Relaxed structures: ScInMn2O6

In ScInMn2O6, one In atom in 4 was replaced by Ga or Ge. All runs used one cell of 40 atoms, in which the atoms and the lattice relaxed.

ScInMn2O6 (R3), spin-polarized, relaxed in r2SCAN:
{"group": "R3", "cell": {"a": 5.23, "c": 13.999}, "sites": [["In", "3a", 0, 0, 0.2086], ["Mn", "3a", 0, 0, 0.4895], ["Mn", "3a", 0, 0, 0.9998], ["O", "9b", 0.0066, 0.6236, 0.2619], ["O", "9b", 0.0152, 0.2995, 0.0882], ["Sc", "3a", 0, 0, 0.7002]]}

ScInMn2O6 (R3), spin-polarized, relaxed in PBEsol:
{"group": "R3", "cell": {"a": 5.208, "c": 13.879}, "sites": [["In", "3a", 0, 0, 0.7909], ["Mn", "3a", 0, 0, 0.0011], ["Mn", "3a", 0, 0, 0.5083], ["O", "9b", 0.048, 0.3583, 0.5781], ["O", "9b", 0.0563, 0.7112, 0.0731], ["Sc", "3a", 0, 0, 0.2977]]}

ScInMn2O6 (R3), spin-polarized, relaxed in r2SCAN+rVV10:
{"group": "R3", "cell": {"a": 5.22, "c": 13.93}, "sites": [["In", "3a", 0, 0, 0.209], ["Mn", "3a", 0, 0, 0.4897], ["Mn", "3a", 0, 0, 0.9996], ["O", "9b", 0.007, 0.623, 0.2615], ["O", "9b", 0.0164, 0.3006, 0.0882], ["Sc", "3a", 0, 0, 0.7008]]}

Ga substituting for In in ScInMn2O6 (R3), 1 in 4, spin-polarized, relaxed in r2SCAN:
{"group": "R3", "cell": {"a": 10.407, "c": 13.93}, "sites": [["Ga", "3a", 0, 0, 0.2045], ["In", "9b", 0.1664, 0.334, 0.5413], ["Mn", "3a", 0, 0, 0.0024], ["Mn", "3a", 0, 0, 0.4894], ["Mn", "9b", 0.003, 0.503, 0.9983], ["Mn", "9b", 0.1689, 0.3379, 0.8235], ["O", "9b", 0.0242, 0.6719, 0.9293], ["O", "9b", 0.0244, 0.8406, 0.423], ["O", "9b", 0.0247, 0.3418, 0.4195], ["O", "9b", 0.0255, 0.1715, 0.9296], ["O", "9b", 0.1437, 0.1413, 0.0931], ["O", "9b", 0.1567, 0.6815, 0.4207], ["O", "9b", 0.1607, 0.4908, 0.9266], ["O", "9b", 0.1656, 0.024, 0.5936], ["Sc", "3a", 0, 0, 0.6999], ["Sc", "9b", 0.1674, 0.3349, 0.0338]]}

Ga substituting for In in ScInMn2O6 (R3), 1 in 4, spin-polarized, relaxed in PBEsol:
{"group": "R3", "cell": {"a": 10.359, "c": 13.829}, "sites": [["Ga", "3a", 0, 0, 0.203], ["In", "9b", 0.1664, 0.334, 0.5417], ["Mn", "3a", 0, 0, 0.0003], ["Mn", "3a", 0, 0, 0.4927], ["Mn", "9b", 0.0032, 0.5022, 0.9973], ["Mn", "9b", 0.169, 0.8309, 0.8261], ["O", "9b", 0.0236, 0.3456, 0.4201], ["O", "9b", 0.0245, 0.8459, 0.4235], ["O", "9b", 0.027, 0.6736, 0.9277], ["O", "9b", 0.0296, 0.1754, 0.9272], ["O", "9b", 0.1488, 0.1419, 0.0931], ["O", "9b", 0.1519, 0.6759, 0.4222], ["O", "9b", 0.1608, 0.487, 0.9241], ["O", "9b", 0.162, 0.0238, 0.5926], ["Sc", "3a", 0, 0, 0.7032], ["Sc", "9b", 0.167, 0.8317, 0.0359]]}

Ga substituting for In in ScInMn2O6 (R3), 1 in 4, spin-polarized, relaxed in r2SCAN+rVV10:
{"group": "R3", "cell": {"a": 10.386, "c": 13.865}, "sites": [["Ga", "3a", 0, 0, 0.2045], ["In", "9b", 0.1664, 0.334, 0.5417], ["Mn", "3a", 0, 0, 0.0019], ["Mn", "3a", 0, 0, 0.4898], ["Mn", "9b", 0.0031, 0.5029, 0.9981], ["Mn", "9b", 0.1689, 0.3378, 0.8239], ["O", "9b", 0.0246, 0.6721, 0.9289], ["O", "9b", 0.0246, 0.8413, 0.4231], ["O", "9b", 0.0247, 0.3425, 0.4196], ["O", "9b", 0.0261, 0.1719, 0.9291], ["O", "9b", 0.1443, 0.1413, 0.0931], ["O", "9b", 0.1561, 0.6808, 0.4208], ["O", "9b", 0.1608, 0.4905, 0.9263], ["O", "9b", 0.1653, 0.0242, 0.5932], ["Sc", "3a", 0, 0, 0.7006], ["Sc", "9b", 0.1674, 0.8324, 0.0344]]}

Ge substituting for In in ScInMn2O6 (R3), 1 in 4, spin-polarized, relaxed in r2SCAN:
{"group": "R3", "cell": {"a": 10.413, "c": 14.063}, "sites": [["Ge", "3a", 0, 0, 0.1886], ["In", "9b", 0.0037, 0.501, 0.2049], ["Mn", "3a", 0, 0, 0.4956], ["Mn", "3a", 0, 0, 0.9824], ["Mn", "9b", 0.0036, 0.5019, 0.9967], ["Mn", "9b", 0.1703, 0.3408, 0.829], ["O", "9b", 0.0005, 0.8178, 0.766], ["O", "9b", 0.0169, 0.6699, 0.9344], ["O", "9b", 0.0223, 0.338, 0.4175], ["O", "9b", 0.023, 0.8465, 0.4243], ["O", "9b", 0.0338, 0.1965, 0.9235], ["O", "9b", 0.1503, 0.1436, 0.0977], ["O", "9b", 0.1598, 0.0226, 0.5948], ["O", "9b", 0.1697, 0.0166, 0.2488], ["Sc", "3a", 0, 0, 0.7063], ["Sc", "9b", 0.1638, 0.8286, 0.0358]]}

Ge substituting for In in ScInMn2O6 (R3), 1 in 4, spin-polarized, relaxed in PBEsol:
{"group": "R3", "cell": {"a": 10.371, "c": 13.958}, "sites": [["Ge", "3a", 0, 0, 0.192], ["In", "9b", 0.0028, 0.5005, 0.2061], ["Mn", "3a", 0, 0, 0.4945], ["Mn", "3a", 0, 0, 0.9887], ["Mn", "9b", 0.003, 0.5017, 0.9969], ["Mn", "9b", 0.1692, 0.3385, 0.8288], ["O", "9b", 0.0217, 0.6723, 0.9314], ["O", "9b", 0.0217, 0.3418, 0.4189], ["O", "9b", 0.0238, 0.8471, 0.4236], ["O", "9b", 0.0331, 0.1895, 0.9244], ["O", "9b", 0.1493, 0.6674, 0.4289], ["O", "9b", 0.1497, 0.1425, 0.0972], ["O", "9b", 0.1605, 0.0238, 0.5941], ["O", "9b", 0.1717, 0.0145, 0.251], ["Sc", "3a", 0, 0, 0.7051], ["Sc", "9b", 0.1648, 0.8292, 0.0364]]}

Ge substituting for In in ScInMn2O6 (R3), 1 in 4, spin-polarized, relaxed in r2SCAN+rVV10:
{"group": "R3", "cell": {"a": 10.393, "c": 13.997}, "sites": [["Ge", "3a", 0, 0, 0.1891], ["In", "9b", 0.0035, 0.5009, 0.2054], ["Mn", "3a", 0, 0, 0.4956], ["Mn", "3a", 0, 0, 0.9827], ["Mn", "9b", 0.0038, 0.5018, 0.9965], ["Mn", "9b", 0.1702, 0.3406, 0.8289], ["O", "9b", 0.0002, 0.8173, 0.7654], ["O", "9b", 0.0175, 0.6702, 0.934], ["O", "9b", 0.0223, 0.3388, 0.4177], ["O", "9b", 0.0232, 0.8472, 0.4244], ["O", "9b", 0.0338, 0.1959, 0.9235], ["O", "9b", 0.1502, 0.1435, 0.0977], ["O", "9b", 0.1596, 0.0228, 0.5944], ["O", "9b", 0.1697, 0.0162, 0.2493], ["Sc", "3a", 0, 0, 0.7064], ["Sc", "9b", 0.164, 0.8285, 0.0362]]}
